Relaxed structures: CsPbBr3

A uniaxial stress strained CsPbBr3 along [111]. Positive strain is tensile. The atoms and the rest of the lattice relaxed, so that the only stress is the imposed one.

CsPbBr3 (Pm-3m), unstable to distortion according to a learned potential, relaxed in r2SCAN (VASP):
{"group": "Pm-3m", "cell": {"a": 5.944}, "sites": [["Br", "3c", 0, 0.5, 0.5], ["Cs", "1a", 0, 0, 0], ["Pb", "1b", 0.5, 0.5, 0.5]]}

CsPbBr3 (Pm-3m), unstable to distortion according to a learned potential, relaxed in PW91 (GPAW):
{"group": "Pm-3m", "cell": {"a": 5.999}, "sites": [["Br", "3c", 0, 0.5, 0.5], ["Cs", "1a", 0, 0, 0], ["Pb", "1b", 0.5, 0.5, 0.5]]}

CsPbBr3 (Pm-3m), unstable to distortion according to a learned potential, relaxed in PBEsol (CP2K):
{"group": "Pm-3m", "cell": {"a": 5.952}, "sites": [["Br", "3c", 0, 0.5, 0.5], ["Cs", "1a", 0, 0, 0], ["Pb", "1b", 0.5, 0.5, 0.5]]}

CsPbBr3 (Pm-3m), -1.6% uniaxial strain along [111], relaxed in r2SCAN (VASP):
{"group": "R-3m", "cell": {"a": 8.459, "c": 10.13}, "sites": [["Br", "9e", 0, 0.5, 0], ["Cs", "3a", 0, 0, 0], ["Pb", "3b", 0, 0, 0.5]]}

CsPbBr3 (Pm-3m), -1.6% uniaxial strain along [111], relaxed in PBE (Quantum ESPRESSO):
{"group": "R-3m", "cell": {"a": 8.548, "c": 10.237}, "sites": [["Br", "9e", 0, 0.5, 0], ["Cs", "3a", 0, 0, 0], ["Pb", "3b", 0, 0, 0.5]]}

CsPbBr3 (Pm-3m), -1.6% uniaxial strain along [111], relaxed in PW91 (GPAW):
{"group": "R-3m", "cell": {"a": 8.538, "c": 10.224}, "sites": [["Br", "9e", 0, 0.5, 0], ["Cs", "3a", 0, 0, 0], ["Pb", "3b", 0, 0, 0.5]]}

CsPbBr3 (Pm-3m), -1.6% uniaxial strain along [111], relaxed in PBEsol (CP2K):
{"group": "R-3m", "cell": {"a": 8.473, "c": 10.144}, "sites": [["Br", "9e", 0, 0.5, 0], ["Cs", "3a", 0, 0, 0], ["Pb", "3b", 0, 0, 0.5]]}

CsPbBr3 (Pm-3m), -0.8% uniaxial strain along [111], relaxed in r2SCAN (VASP):
{"group": "R-3m", "cell": {"a": 8.432, "c": 10.213}, "sites": [["Br", "9e", 0, 0.5, 0], ["Cs", "3a", 0, 0, 0], ["Pb", "3b", 0, 0, 0.5]]}

CsPbBr3 (Pm-3m), -0.8% uniaxial strain along [111], relaxed in PBE (Quantum ESPRESSO):
{"group": "R-3m", "cell": {"a": 8.521, "c": 10.321}, "sites": [["Br", "9e", 0, 0.5, 0], ["Cs", "3a", 0, 0, 0], ["Pb", "3b", 0, 0, 0.5]]}

CsPbBr3 (Pm-3m), -0.8% uniaxial strain along [111], relaxed in PW91 (GPAW):
{"group": "R-3m", "cell": {"a": 8.511, "c": 10.308}, "sites": [["Br", "9e", 0, 0.5, 0], ["Cs", "3a", 0, 0, 0], ["Pb", "3b", 0, 0, 0.5]]}

CsPbBr3 (Pm-3m), -0.8% uniaxial strain along [111], relaxed in PBEsol (CP2K):
{"group": "R-3m", "cell": {"a": 8.445, "c": 10.227}, "sites": [["Br", "9e", 0, 0.5, 0], ["Cs", "3a", 0, 0, 0], ["Pb", "3b", 0, 0, 0.5]]}

CsPbBr3 (Pm-3m), +0.8% uniaxial strain along [111], relaxed in r2SCAN (VASP):
{"group": "R-3m", "cell": {"a": 8.379, "c": 10.377}, "sites": [["Br", "9e", 0, 0.5, 0], ["Cs", "3a", 0, 0, 0], ["Pb", "3b", 0, 0, 0.5]]}

CsPbBr3 (Pm-3m), +0.8% uniaxial strain along [111], relaxed in PBE (Quantum ESPRESSO):
{"group": "R-3m", "cell": {"a": 8.468, "c": 10.487}, "sites": [["Br", "9e", 0, 0.5, 0], ["Cs", "3a", 0, 0, 0], ["Pb", "3b", 0, 0, 0.5]]}

CsPbBr3 (Pm-3m), +0.8% uniaxial strain along [111], relaxed in PW91 (GPAW):
{"group": "R-3m", "cell": {"a": 8.457, "c": 10.474}, "sites": [["Br", "9e", 0, 0.5, 0], ["Cs", "3a", 0, 0, 0], ["Pb", "3b", 0, 0, 0.5]]}

CsPbBr3 (Pm-3m), +0.8% uniaxial strain along [111], relaxed in PBEsol (CP2K):
{"group": "R-3m", "cell": {"a": 8.39, "c": 10.392}, "sites": [["Br", "9e", 0, 0.5, 0], ["Cs", "3a", 0, 0, 0], ["Pb", "3b", 0, 0, 0.5]]}

CsPbBr3 (Pm-3m), +1.6% uniaxial strain along [111], relaxed in r2SCAN (VASP):
{"group": "R-3m", "cell": {"a": 8.353, "c": 10.46}, "sites": [["Br", "9e", 0, 0.5, 0], ["Cs", "3a", 0, 0, 0], ["Pb", "3b", 0, 0, 0.5]]}

CsPbBr3 (Pm-3m), +1.6% uniaxial strain along [111], relaxed in PBE (Quantum ESPRESSO):
{"group": "R-3m", "cell": {"a": 8.441, "c": 10.57}, "sites": [["Br", "9e", 0, 0.5, 0], ["Cs", "3a", 0, 0, 0], ["Pb", "3b", 0, 0, 0.5]]}

CsPbBr3 (Pm-3m), +1.6% uniaxial strain along [111], relaxed in PW91 (GPAW):
{"group": "R-3m", "cell": {"a": 8.431, "c": 10.557}, "sites": [["Br", "9e", 0, 0.5, 0], ["Cs", "3a", 0, 0, 0], ["Pb", "3b", 0, 0, 0.5]]}

CsPbBr3 (Pm-3m), +1.6% uniaxial strain along [111], relaxed in PBEsol (CP2K):
{"group": "R-3m", "cell": {"a": 8.363, "c": 10.474}, "sites": [["Br", "9e", 0, 0.5, 0], ["Cs", "3a", 0, 0, 0], ["Pb", "3b", 0, 0, 0.5]]}

CsPbBr3 (Pm-3m), +1.6% uniaxial strain along [111], other dimensions held, relaxed in r2SCAN (VASP):
{"group": "R-3m", "cell": {"a": 8.406, "c": 10.46}, "sites": [["Br", "9e", 0, 0.5, 0], ["Cs", "3a", 0, 0, 0], ["Pb", "3b", 0, 0, 0.5]]}

CsPbBr3 (Pm-3m), +1.6% uniaxial strain along [111], other dimensions held, relaxed in PBE (Quantum ESPRESSO):
{"group": "R-3m", "cell": {"a": 8.495, "c": 10.57}, "sites": [["Br", "9e", 0, 0.5, 0], ["Cs", "3a", 0, 0, 0], ["Pb", "3b", 0, 0, 0.5]]}

CsPbBr3 (Pm-3m), +1.6% uniaxial strain along [111], other dimensions held, relaxed in PW91 (GPAW):
{"group": "R-3m", "cell": {"a": 8.484, "c": 10.557}, "sites": [["Br", "9e", 0, 0.5, 0], ["Cs", "3a", 0, 0, 0], ["Pb", "3b", 0, 0, 0.5]]}

CsPbBr3 (Pm-3m), +1.6% uniaxial strain along [111], other dimensions held, relaxed in PBEsol (CP2K):
{"group": "R-3m", "cell": {"a": 8.417, "c": 10.474}, "sites": [["Br", "9e", 0, 0.5, 0], ["Cs", "3a", 0, 0, 0], ["Pb", "3b", 0, 0, 0.5]]}
